Relaxed structures: CuGeO3

In CuGeO3, one Ge atom in 6 was replaced by C or Na. All runs used one cell of 30 atoms, in which the atoms and the lattice relaxed.

C substituting for Ge in CuGeO3 (Pmma), 1 in 6, spin-polarized, not the ground state, relaxed in r2SCAN+D3(BJ):
30
Lattice="0 2.8776 4.8046 0 -5.7687 4.8129 8.2189 0 0" pbc="T T T"
Cu 0.082 0 0.039
Cu 4.028 0 0.039
O 6.164 0.006 1.729
Ge 2.055 -1.359 2.085
Ge 6.164 -1.445 2.745
O 2.055 0.303 2.783
Ge 6.164 1.443 2.762
O 2.055 -2.882 3.079
O 4.736 -1.456 3.743
O 7.592 -1.456 3.743
O 4.731 -4.334 3.811
O 7.598 -4.334 3.811
O 4.75 1.454 3.76
O 7.579 1.454 3.76
Cu 0.085 -2.894 4.844
Cu 4.024 -2.894 4.844
Cu 4.118 0.002 4.822
Cu 8.21 0.002 4.822
O 0.908 -4.331 5.928
O 3.201 -4.331 5.928
O 0.625 -1.434 5.911
O 3.484 -1.434 5.911
O 0.62 1.427 5.92
O 3.489 1.427 5.92
O 6.164 -2.878 6.562
O 6.164 -0.032 6.564
C 2.055 -4.331 6.687
Ge 2.055 -1.526 6.89
O 2.055 -3.186 7.593
Ge 6.164 -1.455 7.61

C substituting for Ge in CuGeO3 (Pmma), 1 in 6, spin-polarized, not the ground state, relaxed in rVV10:
30
Lattice="0 2.9381 4.914 0 -5.8867 4.9205 8.2659 0 0" pbc="T T T"
Cu 0.082 0 0.041
Cu 4.051 0 0.041
O 6.199 0.01 1.769
Ge 2.066 -1.385 2.133
Ge 6.199 -1.471 2.807
O 2.066 0.32 2.842
Ge 6.199 1.474 2.829
O 2.066 -2.943 3.152
O 4.73 -1.48 3.815
O 7.669 -1.48 3.815
O 4.745 1.483 3.836
O 7.654 1.483 3.836
O 4.726 -4.424 3.886
O 7.673 -4.424 3.886
Cu 4.137 0.003 4.932
Cu 8.262 0.003 4.932
Cu 0.091 -2.953 4.95
Cu 4.042 -2.953 4.95
O 0.901 -4.42 6.076
O 3.232 -4.42 6.076
O 0.599 -1.466 6.053
O 3.534 -1.466 6.053
O 0.594 1.461 6.063
O 3.539 1.461 6.063
O 6.199 -2.937 6.713
O 6.199 -0.029 6.716
C 2.066 -4.42 6.831
Ge 2.066 -1.56 7.046
O 2.066 -3.262 7.759
Ge 6.199 -1.483 7.782

Na substituting for Ge in CuGeO3 (Pmma), 1 in 6, spin-polarized, not the ground state, relaxed in r2SCAN+D3(BJ):
30
Lattice="0 2.9102 4.7384 0 -5.948 4.8167 8.0415 0 0" pbc="T T T"
O 6.031 -0.036 1.682
Ge 2.01 -1.483 2.207
Na 2.01 1.39 2.394
Ge 6.031 -1.501 2.642
Ge 6.031 1.453 2.644
O 2.01 -3.04 3.013
O 2.01 -0.371 3.528
O 4.615 -4.383 3.643
O 7.447 -4.383 3.643
O 4.586 1.445 3.632
O 7.476 1.445 3.632
O 4.634 -1.545 3.71
O 7.428 -1.545 3.71
Cu 4.049 -3.007 4.739
Cu 8.013 -3.007 4.739
Cu 0.187 -0.034 4.68
Cu 3.834 -0.034 4.68
O 0.442 -4.376 5.76
O 3.579 -4.376 5.76
O 0.632 1.486 5.829
O 3.389 1.486 5.829
O 0.596 -1.648 5.851
O 3.425 -1.648 5.851
O 6.031 -0.038 6.355
O 6.031 -3.011 6.471
Ge 2.01 -1.681 6.938
Ge 6.031 -1.496 7.349
O 2.01 -2.761 8.308
Cu 0.192 -2.979 9.422
Cu 3.829 -2.979 9.422

Na substituting for Ge in CuGeO3 (Pmma), 1 in 6, spin-polarized, not the ground state, relaxed in rVV10:
30
Lattice="0 2.981 4.8313 0 -6.0732 4.8991 8.1913 0 0" pbc="T T T"
O 6.143 -0.032 1.721
Ge 2.048 -1.506 2.241
Na 2.048 1.437 2.443
Ge 6.143 -1.532 2.7
Ge 6.143 1.486 2.711
O 2.048 -3.086 3.077
O 2.048 -0.358 3.577
O 4.691 -4.489 3.707
O 7.596 -4.489 3.707
O 4.65 1.484 3.699
O 7.637 1.484 3.699
O 4.708 -1.569 3.78
O 7.579 -1.569 3.78
Cu 4.12 -3.065 4.83
Cu 8.167 -3.065 4.83
Cu 0.188 -0.03 4.769
Cu 3.907 -0.03 4.769
O 0.471 -4.498 5.846
O 3.624 -4.498 5.846
O 0.627 1.523 5.939
O 3.469 1.523 5.939
O 0.596 -1.653 5.959
O 3.5 -1.653 5.959
O 6.143 -0.03 6.481
O 6.143 -3.079 6.583
Ge 2.048 -1.685 7.068
Ge 6.143 -1.53 7.492
O 2.048 -2.813 8.424
Cu 0.173 -3.039 9.607
Cu 3.923 -3.039 9.607
